Relaxed structures: MgWO4

In MgWO4, one W atom in 8 was replaced by Se, Y or Rh. All runs used one cell of 48 atoms, in which the atoms and the lattice relaxed.

Se substituting for W in MgWO4 (P2/c), 1 in 8, relaxed in HSE06:
{"group": "C2", "cell": {"a": 13.422, "b": 11.311, "c": 9.356, "beta": 133.15}, "sites": [["Mg", "4c", 0, 0.9565, 0.7569], ["Mg", "4c", 0.0006, 0.4623, 0.2506], ["Mg", "4c", 0.2456, 0.7861, 0.0022], ["Mg", "4c", 0.2465, 0.7885, 0.4941], ["O", "4c", 0.0717, 0.8043, 0.9534], ["O", "4c", 0.0742, 0.8152, 0.446], ["O", "4c", 0.076, 0.3138, 0.9469], ["O", "4c", 0.0764, 0.3136, 0.4485], ["O", "4c", 0.0879, 0.5766, 0.9832], ["O", "4c", 0.0936, 0.0713, 0.987], ["O", "4c", 0.0936, 0.5729, 0.4854], ["O", "4c", 0.0968, 0.0715, 0.4877], ["O", "4c", 0.1498, 0.6802, 0.2519], ["O", "4c", 0.1542, 0.1776, 0.7622], ["O", "4c", 0.1562, 0.6794, 0.7634], ["O", "4c", 0.1564, 0.18, 0.2643], ["O", "4c", 0.1742, 0.4373, 0.8021], ["O", "4c", 0.1747, 0.4369, 0.3015], ["O", "4c", 0.1772, 0.9377, 0.307], ["O", "4c", 0.1781, 0.9389, 0.8108], ["Se", "2a", 0, 0.7074, 0], ["W", "2a", 0, 0.2175, 0], ["W", "2b", 0, 0.2171, 0.5], ["W", "2b", 0, 0.7168, 0.5], ["W", "4c", 0.2499, 0.0349, 0.7499], ["W", "4c", 0.25, 0.5349, 0.7498]]}

Se substituting for W in MgWO4 (P2/c), 1 in 8, relaxed in PBEsol:
{"group": "C2", "cell": {"a": 13.448, "b": 11.311, "c": 9.362, "beta": 133.17}, "sites": [["Mg", "4c", 0.0002, 0.957, 0.2438], ["Mg", "4c", 0.001, 0.4613, 0.2511], ["Mg", "4c", 0.2463, 0.7867, 0.0024], ["Mg", "4c", 0.2469, 0.7891, 0.4951], ["O", "4c", 0.0722, 0.8063, 0.9531], ["O", "4c", 0.0742, 0.8163, 0.4454], ["O", "4c", 0.0762, 0.3147, 0.9464], ["O", "4c", 0.0766, 0.3146, 0.4481], ["O", "4c", 0.0886, 0.5759, 0.9823], ["O", "4c", 0.093, 0.5732, 0.4843], ["O", "4c", 0.0931, 0.0717, 0.9858], ["O", "4c", 0.0961, 0.0718, 0.4861], ["O", "4c", 0.1522, 0.6796, 0.2554], ["O", "4c", 0.1542, 0.177, 0.7632], ["O", "4c", 0.1569, 0.1796, 0.2653], ["O", "4c", 0.157, 0.6793, 0.7646], ["O", "4c", 0.174, 0.4363, 0.8026], ["O", "4c", 0.1749, 0.4354, 0.3025], ["O", "4c", 0.1771, 0.9369, 0.3074], ["O", "4c", 0.1778, 0.9377, 0.8115], ["Se", "2a", 0, 0.7085, 0], ["W", "2a", 0, 0.2174, 0], ["W", "2b", 0, 0.217, 0.5], ["W", "2b", 0, 0.7167, 0.5], ["W", "4c", 0.2498, 0.0347, 0.7498], ["W", "4c", 0.2498, 0.535, 0.7498]]}

Se substituting for W in MgWO4 (P2/c), 1 in 8, relaxed in r2SCAN:
{"group": "C2", "cell": {"a": 13.447, "b": 11.317, "c": 9.346, "beta": 133.18}, "sites": [["Mg", "4c", 0.0003, 0.9567, 0.2441], ["Mg", "4c", 0.0008, 0.4612, 0.2509], ["Mg", "4c", 0.2461, 0.787, 0.0022], ["Mg", "4c", 0.2468, 0.7893, 0.4948], ["O", "4c", 0.0723, 0.8059, 0.9535], ["O", "4c", 0.0748, 0.816, 0.4464], ["O", "4c", 0.0766, 0.3147, 0.9471], ["O", "4c", 0.077, 0.3145, 0.4487], ["O", "4c", 0.0886, 0.5756, 0.9821], ["O", "4c", 0.0933, 0.0712, 0.9858], ["O", "4c", 0.0933, 0.5727, 0.4844], ["O", "4c", 0.0966, 0.0715, 0.4865], ["O", "4c", 0.151, 0.6804, 0.254], ["O", "4c", 0.1542, 0.1775, 0.7633], ["O", "4c", 0.1566, 0.6795, 0.7646], ["O", "4c", 0.1567, 0.18, 0.2654], ["O", "4c", 0.1738, 0.4363, 0.8021], ["O", "4c", 0.1743, 0.4358, 0.3015], ["O", "4c", 0.1766, 0.9369, 0.3065], ["O", "4c", 0.177, 0.9377, 0.8102], ["Se", "2a", 0, 0.7092, 0], ["W", "2a", 0, 0.218, 0], ["W", "2b", 0, 0.2175, 0.5], ["W", "2b", 0, 0.7172, 0.5], ["W", "4c", 0.2499, 0.5344, 0.7499], ["W", "4c", 0.25, 0.0342, 0.7503]]}

Y substituting for W in MgWO4 (P2/c), 1 in 8, spin-polarized, relaxed in HSE06:
{"group": "C2", "cell": {"a": 13.745, "b": 11.477, "c": 9.462, "beta": 133.46}, "sites": [["Mg", "4c", 0.0028, 0.2921, 0.2502], ["Mg", "4c", 0.011, 0.7824, 0.771], ["Mg", "4c", 0.2391, 0.4632, 0.9766], ["Mg", "4c", 0.2471, 0.4605, 0.4998], ["O", "4c", 0.0694, 0.9439, 0.2015], ["O", "4c", 0.0704, 0.4384, 0.6959], ["O", "4c", 0.074, 0.4354, 0.2031], ["O", "4c", 0.0771, 0.6803, 0.1737], ["O", "4c", 0.0916, 0.9217, 0.7553], ["O", "4c", 0.0946, 0.1821, 0.2001], ["O", "4c", 0.0948, 0.1865, 0.7067], ["O", "4c", 0.0949, 0.6769, 0.7029], ["O", "4c", 0.1542, 0.5672, 0.0469], ["O", "4c", 0.1547, 0.5745, 0.5472], ["O", "4c", 0.1582, 0.0727, 0.0553], ["O", "4c", 0.169, 0.8158, 0.5478], ["O", "4c", 0.1735, 0.8071, 0.0592], ["O", "4c", 0.178, 0.3112, 0.0493], ["O", "4c", 0.1784, 0.3135, 0.5466], ["O", "4c", 0.1848, 0.0779, 0.5718], ["W", "2a", 0, 0.0376, 0], ["W", "2a", 0, 0.5296, 0], ["W", "2b", 0, 0.5371, 0.5], ["W", "4c", 0.2388, 0.2111, 0.7358], ["W", "4c", 0.2489, 0.7178, 0.7486], ["Y", "2b", 0, 0.0309, 0.5]]}

Y substituting for W in MgWO4 (P2/c), 1 in 8, spin-polarized, relaxed in PBEsol:
{"group": "C2", "cell": {"a": 13.695, "b": 11.459, "c": 9.462, "beta": 133.36}, "sites": [["Mg", "4c", 0.0017, 0.2924, 0.2504], ["Mg", "4c", 0.0084, 0.7836, 0.7682], ["Mg", "4c", 0.2426, 0.4614, 0.9824], ["Mg", "4c", 0.2462, 0.4593, 0.4985], ["O", "4c", 0.069, 0.944, 0.203], ["O", "4c", 0.0719, 0.4374, 0.6983], ["O", "4c", 0.0733, 0.4351, 0.2026], ["O", "4c", 0.0827, 0.678, 0.1844], ["O", "4c", 0.0878, 0.9217, 0.7526], ["O", "4c", 0.0932, 0.6768, 0.7015], ["O", "4c", 0.0933, 0.1822, 0.1987], ["O", "4c", 0.0947, 0.1849, 0.7073], ["O", "4c", 0.1555, 0.5688, 0.0472], ["O", "4c", 0.156, 0.5749, 0.5484], ["O", "4c", 0.1598, 0.0731, 0.0573], ["O", "4c", 0.1698, 0.8172, 0.5465], ["O", "4c", 0.1714, 0.8088, 0.059], ["O", "4c", 0.1764, 0.3148, 0.5439], ["O", "4c", 0.1783, 0.312, 0.0479], ["O", "4c", 0.1837, 0.0767, 0.569], ["W", "2a", 0, 0.0396, 0], ["W", "2a", 0, 0.5318, 0], ["W", "2b", 0, 0.5361, 0.5], ["W", "4c", 0.2393, 0.2113, 0.7352], ["W", "4c", 0.2474, 0.7186, 0.7473], ["Y", "2b", 0, 0.0264, 0.5]]}

Y substituting for W in MgWO4 (P2/c), 1 in 8, spin-polarized, relaxed in r2SCAN:
{"group": "C2", "cell": {"a": 13.703, "b": 11.462, "c": 9.452, "beta": 133.28}, "sites": [["Mg", "4c", 0.0022, 0.2925, 0.2503], ["Mg", "4c", 0.0095, 0.7834, 0.7699], ["Mg", "4c", 0.24, 0.4619, 0.9776], ["Mg", "4c", 0.2468, 0.4597, 0.4992], ["O", "4c", 0.0696, 0.9431, 0.2029], ["O", "4c", 0.0713, 0.4373, 0.697], ["O", "4c", 0.0743, 0.4347, 0.2034], ["O", "4c", 0.0806, 0.679, 0.1808], ["O", "4c", 0.0922, 0.9208, 0.7559], ["O", "4c", 0.0943, 0.1824, 0.2002], ["O", "4c", 0.0943, 0.6772, 0.7032], ["O", "4c", 0.0946, 0.1856, 0.7075], ["O", "4c", 0.1546, 0.5676, 0.0461], ["O", "4c", 0.1552, 0.5748, 0.547], ["O", "4c", 0.1588, 0.0726, 0.0555], ["O", "4c", 0.1681, 0.8178, 0.5467], ["O", "4c", 0.1723, 0.8084, 0.0593], ["O", "4c", 0.1767, 0.3148, 0.5444], ["O", "4c", 0.1776, 0.3123, 0.0477], ["O", "4c", 0.1844, 0.0776, 0.5697], ["W", "2a", 0, 0.0373, 0], ["W", "2a", 0, 0.53, 0], ["W", "2b", 0, 0.5363, 0.5], ["W", "4c", 0.2387, 0.2116, 0.7348], ["W", "4c", 0.2483, 0.719, 0.7482], ["Y", "2b", 0, 0.0281, 0.5]]}

Rh substituting for W in MgWO4 (P2/c), 1 in 8, spin-polarized, relaxed in HSE06:
{"group": "C2", "cell": {"a": 13.497, "b": 11.34, "c": 9.359, "beta": 133.06}, "sites": [["Mg", "4c", 0.0006, 0.4614, 0.2506], ["Mg", "4c", 0.001, 0.963, 0.7508], ["Mg", "4c", 0.2487, 0.7893, 0.4975], ["Mg", "4c", 0.2488, 0.288, 0.9994], ["O", "4c", 0.0717, 0.8129, 0.4412], ["O", "4c", 0.0743, 0.3135, 0.9461], ["O", "4c", 0.075, 0.8087, 0.9525], ["O", "4c", 0.0752, 0.3144, 0.4472], ["O", "4c", 0.0929, 0.0714, 0.4852], ["O", "4c", 0.0933, 0.5721, 0.9854], ["O", "4c", 0.0939, 0.0717, 0.9866], ["O", "4c", 0.094, 0.5716, 0.4869], ["O", "4c", 0.1543, 0.1794, 0.7625], ["O", "4c", 0.1559, 0.1791, 0.2633], ["O", "4c", 0.1566, 0.6794, 0.7631], ["O", "4c", 0.1638, 0.6772, 0.2709], ["O", "4c", 0.1737, 0.9376, 0.3018], ["O", "4c", 0.1763, 0.4372, 0.8043], ["O", "4c", 0.1764, 0.4359, 0.305], ["O", "4c", 0.1768, 0.9394, 0.8064], ["Rh", "2a", 0, 0.7034, 0], ["W", "2a", 0, 0.2163, 0], ["W", "2b", 0, 0.2174, 0.5], ["W", "2b", 0, 0.7158, 0.5], ["W", "4c", 0.2494, 0.0345, 0.2499], ["W", "4c", 0.2495, 0.0359, 0.7464]]}

Rh substituting for W in MgWO4 (P2/c), 1 in 8, spin-polarized, relaxed in PBEsol:
{"group": "C2", "cell": {"a": 13.512, "b": 11.34, "c": 9.364, "beta": 133.12}, "sites": [["Mg", "4c", 0.0004, 0.461, 0.2504], ["Mg", "4c", 0.0005, 0.9599, 0.7526], ["Mg", "4c", 0.2492, 0.7903, 0.4989], ["Mg", "4c", 0.2494, 0.7885, 0.0006], ["O", "4c", 0.0733, 0.8139, 0.4432], ["O", "4c", 0.0747, 0.8118, 0.9495], ["O", "4c", 0.0751, 0.3143, 0.9459], ["O", "4c", 0.0752, 0.3146, 0.4463], ["O", "4c", 0.0923, 0.0713, 0.4837], ["O", "4c", 0.0932, 0.072, 0.9853], ["O", "4c", 0.0935, 0.572, 0.4856], ["O", "4c", 0.0937, 0.5726, 0.985], ["O", "4c", 0.1557, 0.1788, 0.7639], ["O", "4c", 0.1567, 0.1789, 0.2646], ["O", "4c", 0.157, 0.6788, 0.7645], ["O", "4c", 0.1631, 0.6784, 0.27], ["O", "4c", 0.1749, 0.9364, 0.3038], ["O", "4c", 0.175, 0.4365, 0.8039], ["O", "4c", 0.1755, 0.4357, 0.3046], ["O", "4c", 0.1761, 0.9377, 0.8068], ["Rh", "2a", 0, 0.7049, 0], ["W", "2a", 0, 0.2165, 0], ["W", "2b", 0, 0.2168, 0.5], ["W", "2b", 0, 0.7155, 0.5], ["W", "4c", 0.2488, 0.0353, 0.747], ["W", "4c", 0.2495, 0.0345, 0.2494]]}

Rh substituting for W in MgWO4 (P2/c), 1 in 8, spin-polarized, relaxed in r2SCAN:
{"group": "C2", "cell": {"a": 13.513, "b": 11.347, "c": 9.349, "beta": 133.1}, "sites": [["Mg", "4c", 0.0003, 0.4608, 0.2504], ["Mg", "4c", 0.0005, 0.9602, 0.752], ["Mg", "4c", 0.2492, 0.7905, 0.4989], ["Mg", "4c", 0.2499, 0.7887, 0.0006], ["O", "4c", 0.0737, 0.8139, 0.4437], ["O", "4c", 0.0752, 0.8116, 0.9502], ["O", "4c", 0.0754, 0.3143, 0.9466], ["O", "4c", 0.0755, 0.3147, 0.447], ["O", "4c", 0.0926, 0.0709, 0.484], ["O", "4c", 0.0936, 0.0715, 0.9855], ["O", "4c", 0.0938, 0.5715, 0.4857], ["O", "4c", 0.0938, 0.5721, 0.9849], ["O", "4c", 0.1553, 0.1792, 0.7637], ["O", "4c", 0.1563, 0.1793, 0.2644], ["O", "4c", 0.1567, 0.6793, 0.7643], ["O", "4c", 0.1633, 0.6784, 0.271], ["O", "4c", 0.1743, 0.9365, 0.3029], ["O", "4c", 0.1749, 0.4364, 0.8035], ["O", "4c", 0.1751, 0.4358, 0.3039], ["O", "4c", 0.1757, 0.9378, 0.8058], ["Rh", "2a", 0, 0.7053, 0], ["W", "2a", 0, 0.2169, 0], ["W", "2b", 0, 0.2175, 0.5], ["W", "2b", 0, 0.7161, 0.5], ["W", "4c", 0.249, 0.0348, 0.747], ["W", "4c", 0.2495, 0.0339, 0.2496]]}
